Relaxed structures: SnZrGe2O7

In SnZrGe2O7, every Ge atom was replaced by Si or Pb. Each began in the structure of SnZrGe2O7, and the atoms and the lattice relaxed within its symmetry.

SnZrSi2O7 (C2), relaxed in PBEsol:
{"group": "C2", "cell": {"a": 7.011, "b": 8.721, "c": 4.67, "beta": 100.45}, "sites": [["O", "2b", 0, 0.6277, 0.5], ["O", "4c", 0.1347, 0.1924, 0.2657], ["O", "4c", 0.1827, 0.8418, 0.2377], ["O", "4c", 0.2122, 0.045, 0.7629], ["Si", "4c", 0.2118, 0.6824, 0.4269], ["Sn", "2a", 0, 0.3945, 0], ["Zr", "2a", 0, 0.0007, 0]]}

SnZrPb2O7 (C2), unstable to distortion according to a learned potential, relaxed in PBEsol:
{"group": "C2", "cell": {"a": 7.413, "b": 7.555, "c": 5.406, "beta": 90.07}, "sites": [["O", "2b", 0, 0.4132, 0.5], ["O", "4c", 0.0397, 0.7818, 0.7636], ["O", "4c", 0.1704, 0.0429, 0.3193], ["O", "4c", 0.2134, 0.1355, 0.8508], ["Pb", "4c", 0.2456, 0.7823, 0.4795], ["Sn", "2a", 0, 0.5478, 0], ["Zr", "2a", 0, 0.008, 0]]}

SnZrPb2O7 (C2), unstable to distortion according to a learned potential, relaxed in r2SCAN:
{"group": "C2", "cell": {"a": 7.452, "b": 7.532, "c": 5.418, "beta": 90.31}, "sites": [["O", "2b", 0, 0.5882, 0.5], ["O", "4c", 0.0447, 0.2184, 0.2345], ["O", "4c", 0.1698, 0.9583, 0.6806], ["O", "4c", 0.2149, 0.8651, 0.154], ["Pb", "4c", 0.2473, 0.2171, 0.5184], ["Sn", "2a", 0, 0.4494, 0], ["Zr", "2a", 0, 0.9905, 0]]}

SnZrSi2O7 (C2), held on the lattice of SnZrGe2O7, relaxed in HSE06:
{"group": "C2", "cell": {"a": 7.203, "b": 8.81, "c": 4.862, "beta": 100.69}, "sites": [["O", "2b", 0, 0.6262, 0.5], ["O", "4c", 0.1411, 0.1895, 0.28], ["O", "4c", 0.168, 0.8411, 0.2434], ["O", "4c", 0.2152, 0.0543, 0.7765], ["Si", "4c", 0.206, 0.6814, 0.4225], ["Sn", "2a", 0, 0.3854, 0], ["Zr", "2a", 0, 0.0019, 0]]}

SnZrSi2O7 (C2), held on the lattice of SnZrGe2O7, relaxed in PBEsol:
{"group": "C2", "cell": {"a": 7.184, "b": 8.746, "c": 4.869, "beta": 100.37}, "sites": [["O", "2b", 0, 0.6246, 0.5], ["O", "4c", 0.1388, 0.1891, 0.2792], ["O", "4c", 0.1704, 0.8424, 0.2425], ["O", "4c", 0.2165, 0.0511, 0.7767], ["Si", "4c", 0.2077, 0.6815, 0.4239], ["Sn", "2a", 0, 0.3908, 0], ["Zr", "2a", 0, 0.0026, 0]]}

SnZrSi2O7 (C2), held on the lattice of SnZrGe2O7, relaxed in r2SCAN:
{"group": "C2", "cell": {"a": 7.199, "b": 8.727, "c": 4.868, "beta": 100.31}, "sites": [["O", "2b", 0, 0.6259, 0.5], ["O", "4c", 0.1419, 0.1915, 0.2764], ["O", "4c", 0.1711, 0.8411, 0.2435], ["O", "4c", 0.2123, 0.0517, 0.7692], ["Si", "4c", 0.2075, 0.6812, 0.4262], ["Sn", "2a", 0, 0.3881, 0], ["Zr", "2a", 0, 0.0009, 0]]}
